Relaxed structures: NbWS3Se

A uniaxial stress strained NbWS3Se along [11-20]. Positive strain is tensile. The atoms and the rest of the lattice relaxed, so that the only stress is the imposed one.

NbWS3Se (P3m1), -2% uniaxial strain along [11-20], relaxed in PBE+D3(BJ):
{"group": "Cm", "cell": {"a": 5.674, "b": 3.195, "c": 12.155, "beta": 90.02}, "sites": [["Nb", "2a", 0.1664, 0.5, 0.7479], ["S", "2a", 0.1649, 0.5, 0.3826], ["S", "2a", 0.3353, 0, 0.6173], ["S", "2a", 0.3354, 0, 0.8789], ["Se", "2a", 0.1649, 0.5, 0.1161], ["W", "2a", 0.3332, 0, 0.2571]]}

NbWS3Se (P3m1), -1% uniaxial strain along [11-20], relaxed in PBE+D3(BJ):
{"group": "Cm", "cell": {"a": 5.66, "b": 3.227, "c": 12.145, "beta": 90.01}, "sites": [["Nb", "2a", 0.1666, 0.5, 0.748], ["S", "2a", 0.1657, 0.5, 0.3823], ["S", "2a", 0.3343, 0, 0.6176], ["S", "2a", 0.3344, 0, 0.8786], ["Se", "2a", 0.1657, 0.5, 0.1164], ["W", "2a", 0.3332, 0, 0.2571]]}

NbWS3Se (P3m1), +1% uniaxial strain along [11-20], relaxed in PBE+D3(BJ):
{"group": "Cm", "cell": {"a": 5.632, "b": 3.292, "c": 12.121, "beta": 90.01}, "sites": [["Nb", "2a", 0.333, 0, 0.7479], ["S", "2a", 0.1675, 0.5, 0.618], ["S", "2a", 0.1676, 0.5, 0.8781], ["S", "2a", 0.3326, 0, 0.3819], ["Se", "2a", 0.3326, 0, 0.1169], ["W", "2a", 0.1668, 0.5, 0.2572]]}

NbWS3Se (P3m1), +2% uniaxial strain along [11-20], relaxed in PBE+D3(BJ):
{"group": "Cm", "cell": {"a": 5.616, "b": 3.325, "c": 12.107, "beta": 90.03}, "sites": [["Nb", "2a", 0.3327, 0, 0.7479], ["S", "2a", 0.1683, 0.5, 0.6182], ["S", "2a", 0.1685, 0.5, 0.8779], ["S", "2a", 0.3319, 0, 0.3817], ["Se", "2a", 0.3318, 0, 0.1171], ["W", "2a", 0.1669, 0.5, 0.2572]]}

NbWS3Se (P3m1), +2% uniaxial strain along [11-20], other dimensions held, relaxed in PBE+D3(BJ):
{"group": "Cm", "cell": {"a": 5.646, "b": 3.325, "c": 12.135, "beta": 90.0}, "sites": [["Nb", "2a", 0.3329, 0, 0.7479], ["S", "2a", 0.168, 0.5, 0.8774], ["S", "2a", 0.1681, 0.5, 0.6187], ["S", "2a", 0.3321, 0, 0.3812], ["Se", "2a", 0.3322, 0, 0.1176], ["W", "2a", 0.1668, 0.5, 0.2572]]}
